Relaxed structures: CoNi2S4

Biaxial strain was applied to CoNi2S4 in the (001) plane. Positive strain is tensile. Indices refer to the conventional cell of the ordered crystal (Fd-3m). The atoms and the rest of the lattice relaxed, so that the only stress is the imposed one.

CoNi2S4 (Fd-3m), relaxed in PBEsol:
{"group": "Fd-3m", "origin": 2, "cell": {"a": 9.24}, "sites": [["Co", "8a", 0.125, 0.125, 0.125], ["Ni", "16d", 0, 0, 0.5], ["S", "32e", 0.0062, 0.0062, 0.7438]]}

CoNi2S4 (Fd-3m), relaxed in r2SCAN:
{"group": "Fd-3m", "origin": 2, "cell": {"a": 9.328}, "sites": [["Co", "8b", 0.125, 0.125, 0.625], ["Ni", "16c", 0, 0, 0], ["S", "32e", 0.006, 0.006, 0.244]]}

CoNi2S4 (Fd-3m), -2.4% biaxial strain in the (001) plane, relaxed in PBEsol:
{"group": "I4_1/amd", "origin": 2, "cell": {"a": 6.377, "c": 9.418}, "sites": [["Co", "4b", 0, 0.25, 0.375], ["Ni", "8c", 0, 0, 0], ["S", "16h", 0, 0.008, 0.7602]]}

CoNi2S4 (Fd-3m), -2.4% biaxial strain in the (001) plane, relaxed in r2SCAN:
{"group": "I4_1/amd", "origin": 2, "cell": {"a": 6.438, "c": 9.491}, "sites": [["Co", "4a", 0, 0.25, 0.875], ["Ni", "8d", 0, 0, 0.5], ["S", "16h", 0, 0.008, 0.2594]]}

CoNi2S4 (Fd-3m), -1.2% biaxial strain in the (001) plane, relaxed in PBEsol:
{"group": "I4_1/amd", "origin": 2, "cell": {"a": 6.456, "c": 9.326}, "sites": [["Co", "4b", 0, 0.25, 0.375], ["Ni", "8c", 0, 0, 0], ["S", "16h", 0, 0.0103, 0.7581]]}

CoNi2S4 (Fd-3m), -1.2% biaxial strain in the (001) plane, relaxed in r2SCAN:
{"group": "I4_1/amd", "origin": 2, "cell": {"a": 6.517, "c": 9.407}, "sites": [["Co", "4a", 0, 0.25, 0.875], ["Ni", "8d", 0, 0, 0.5], ["S", "16h", 0, 0.0101, 0.2577]]}

CoNi2S4 (Fd-3m), +1.2% biaxial strain in the (001) plane, relaxed in PBEsol:
{"group": "I4_1/amd", "origin": 2, "cell": {"a": 6.612, "c": 9.154}, "sites": [["Co", "4a", 0, 0.25, 0.875], ["Ni", "8d", 0, 0, 0.5], ["S", "16h", 0, 0.0145, 0.2543]]}

CoNi2S4 (Fd-3m), +1.2% biaxial strain in the (001) plane, relaxed in r2SCAN:
{"group": "I4_1/amd", "origin": 2, "cell": {"a": 6.675, "c": 9.247}, "sites": [["Co", "4b", 0, 0.25, 0.375], ["Ni", "8c", 0, 0, 0], ["S", "16h", 0, 0.0139, 0.7542]]}

CoNi2S4 (Fd-3m), +2.4% biaxial strain in the (001) plane, relaxed in PBEsol:
{"group": "I4_1/amd", "origin": 2, "cell": {"a": 6.691, "c": 9.062}, "sites": [["Co", "4a", 0, 0.25, 0.875], ["Ni", "8d", 0, 0, 0.5], ["S", "16h", 0, 0.0166, 0.2522]]}

CoNi2S4 (Fd-3m), +2.4% biaxial strain in the (001) plane, relaxed in r2SCAN:
{"group": "I4_1/amd", "origin": 2, "cell": {"a": 6.754, "c": 9.159}, "sites": [["Co", "4a", 0, 0.25, 0.875], ["Ni", "8d", 0, 0, 0.5], ["S", "16h", 0, 0.0159, 0.2523]]}

CoNi2S4 (Fd-3m), +2.4% biaxial strain in the (001) plane, other dimensions held, relaxed in PBEsol:
{"group": "I4_1/amd", "origin": 2, "cell": {"a": 6.691, "c": 9.24}, "sites": [["Co", "4a", 0, 0.25, 0.875], ["Ni", "8d", 0, 0, 0.5], ["S", "16h", 0, 0.0148, 0.2544]]}

CoNi2S4 (Fd-3m), +2.4% biaxial strain in the (001) plane, other dimensions held, relaxed in r2SCAN:
{"group": "I4_1/amd", "origin": 2, "cell": {"a": 6.754, "c": 9.328}, "sites": [["Co", "4a", 0, 0.25, 0.875], ["Ni", "8d", 0, 0, 0.5], ["S", "16h", 0, 0.0142, 0.2543]]}
